Computed properties of Fe2Co4InAl (R-3m)

The starting structure is that of Co2FeAl (Fm-3m), with half of the Al replaced by In in one ordered arrangement.

We optimised the atoms and lattice with plane-wave PBEsol, keeping the symmetry. We then ran r2SCAN on the result. For comparison we relaxed it with the machine-learned potential PET-OMat-S.

Computing times, on virtual CPUs of a shared Intel Xeon (Granite Rapids) server
Method | k-points | One run
PBEsol | 11×11×11 | 45 s on 16 CPUs
r2SCAN | 11×11×11 | 1.7 min on 6 CPUs
PET-OMat-S | n/a | under 1 s on 1 CPU
One run is the wall time to compute the 8-atom cell from scratch, at fixed geometry with those k-points, plus any analysis of its bands, orbitals and charges, which differs between methods.

The density of states is a broadened average over interpolated bands, and can be 20% or more from the value at the Fermi level itself. Bulk Fe2Co4InAl was computed with parallel spins. At its relaxed geometry under PBEsol, one antiparallel start ends about 60 meV per magnetic atom higher, and no other order was tried. A review of the runs doubts the density of states, as the average over energy may be far from the value at the Fermi level itself, and can even change the other way.

The crystal is trigonal (R-3m). Its primitive cell in extended XYZ format, in Å:
8
Lattice="-2.0303 3.5166 0 2.0303 3.5166 0 -2.0303 -1.1722 -6.6941" pbc="T T T"
Al -2.03 1.172 -3.347
Fe -2.03 3.517 -4.976
Fe 0 2.344 -1.718
Co -2.03 1.172 -5.741
Co 0 2.344 -4.11
Co -2.03 3.517 -2.584
Co 0 4.689 -0.953
In 0 0 0

Property | Method and value
Formation energy (eV/atom) | PBEsol gives −0.129, PET-OMat-S gives −0.135
Bulk modulus (GPa) | PET-OMat-S gives 176
Density of states within 0.4 eV of E_F (states/eV per atom) | PBEsol gives 0.51, r2SCAN gives 0.38

At 0 K, PET-OMat-S finds no imaginary vibration in a supercell of 32 atoms.